Relaxed structures: Li8Si

In Li8Si, every Si atom was replaced by Ge or Sn. Each began in the structure of Li8Si, and the atoms and the lattice relaxed within its symmetry.

Li8Si (I4/mmm), relaxed in OFR2 (VASP):
{"group": "I4/mmm", "cell": {"a": 8.425, "c": 4.358}, "sites": [["Li", "8h", 0.1504, 0.1504, 0.5], ["Li", "8i", 0, 0.3178, 0], ["Si", "2a", 0, 0, 0]]}

Li8Ge (I4/mmm), relaxed in PBEsol (Quantum ESPRESSO):
{"group": "I4/mmm", "cell": {"a": 8.432, "c": 4.406}, "sites": [["Ge", "2a", 0, 0, 0], ["Li", "8h", 0.1517, 0.1517, 0.5], ["Li", "8i", 0, 0.3168, 0]]}

Li8Ge (I4/mmm), relaxed in OFR2 (VASP):
{"group": "I4/mmm", "cell": {"a": 8.434, "c": 4.37}, "sites": [["Ge", "2a", 0, 0, 0], ["Li", "8h", 0.1505, 0.1505, 0.5], ["Li", "8i", 0, 0.316, 0]]}

Li8Sn (I4/mmm), relaxed in r2SCAN (VASP) (doubtful):
{"group": "I4/mmm", "cell": {"a": 8.683, "c": 4.609}, "sites": [["Li", "8h", 0.1541, 0.1541, 0.5], ["Li", "8i", 0, 0.324, 0], ["Sn", "2a", 0, 0, 0]]}

Li8Sn (I4/mmm), relaxed in PBEsol (Quantum ESPRESSO):
{"group": "I4/mmm", "cell": {"a": 8.61, "c": 4.574}, "sites": [["Li", "8h", 0.156, 0.156, 0.5], ["Li", "8i", 0, 0.3258, 0], ["Sn", "2a", 0, 0, 0]]}
